Computed properties of AlInGa2Sb4 (Pm)

AlInGa2Sb4 was derived from InGaSb2 (P3m1; itself made from InN by substitution) by making a 1 + 1 superlattice of In and Al (11-20) planes.

Method
Structure relaxed by PBEsol in our DFT code. Relaxed separately: the machine-learned potential PET-OMat-S.

Computing times, on virtual CPUs of a shared Intel Xeon (Granite Rapids) server
Method | k-points | One run
PBEsol (our DFT code) | 6×4×3 | 3 min on 1 CPU
r2SCAN+rVV10 (VASP) | 6×4×3 | not given
PET-OMat-S | n/a | under 1 s on 1 CPU
One run is the wall time to compute the 8-atom cell from scratch, at fixed geometry with those k-points, plus any analysis of its bands, orbitals and charges, which differs between methods.

Properties
Formation energy (eV/atom): PBEsol gives −0.086, PET-OMat-S gives −0.120
Volume per atom (Å³): PBEsol gives 30.15, PET-OMat-S gives 31.70
Bulk modulus (GPa): PET-OMat-S gives 42

It has no band gap in PBEsol.

Stability
At 0 K, PET-OMat-S finds no imaginary vibration in a supercell of 16 atoms.

Structure
{"space_group": "Pm (No. 6)", "abc_angstrom": [7.233, 4.388, 7.6], "angles": [90, 90.02, 90], "sites": [["Ga", "1a", 0.998, 0, 0.6715], ["Ga", "1b", 0.9971, 0.5, 0.1641], ["Al", "1a", 0.497, 0, 0.0003], ["In", "1b", 0.4951, 0.5, 0.4972], ["Sb", "1a", 0.1253, 0, 0.002], ["Sb", "1b", 0.1067, 0.5, 0.4997], ["Sb", "1a", 0.632, 0, 0.6787], ["Sb", "1b", 0.6289, 0.5, 0.1532]]}

Al has 4 Sb at 2.63 to 2.69 Å; In has 4 Sb at 2.77 to 2.81 Å; Ga has 4 Sb at 2.65 to 2.68 Å.